Relaxed structures: BaSrFeBiSe6

Hydrostatic pressure was applied to BaSrFeBiSe6. The atoms and the lattice relaxed at each pressure.

BaSrFeBiSe6 (F-43m), at 0.5 GPa, spin-polarized, relaxed in PBE (VASP):
{"group": "F-43m", "cell": {"a": 10.423}, "sites": [["Ba", "4c", 0.25, 0.25, 0.25], ["Bi", "4a", 0, 0, 0], ["Fe", "4b", 0, 0, 0.5], ["Se", "24f", 0, 0, 0.267], ["Sr", "4d", 0.25, 0.25, 0.75]]}

BaSrFeBiSe6 (F-43m), at 1 GPa, spin-polarized, relaxed in PBE (VASP):
{"group": "F-43m", "cell": {"a": 10.384}, "sites": [["Ba", "4c", 0.25, 0.25, 0.25], ["Bi", "4a", 0, 0, 0], ["Fe", "4b", 0, 0, 0.5], ["Se", "24f", 0, 0, 0.2671], ["Sr", "4d", 0.25, 0.25, 0.75]]}

BaSrFeBiSe6 (F-43m), at 1.5 GPa, spin-polarized, relaxed in PBE (VASP):
{"group": "F-43m", "cell": {"a": 10.347}, "sites": [["Ba", "4c", 0.25, 0.25, 0.25], ["Bi", "4a", 0, 0, 0], ["Fe", "4b", 0, 0, 0.5], ["Se", "24f", 0, 0, 0.2672], ["Sr", "4d", 0.25, 0.25, 0.75]]}
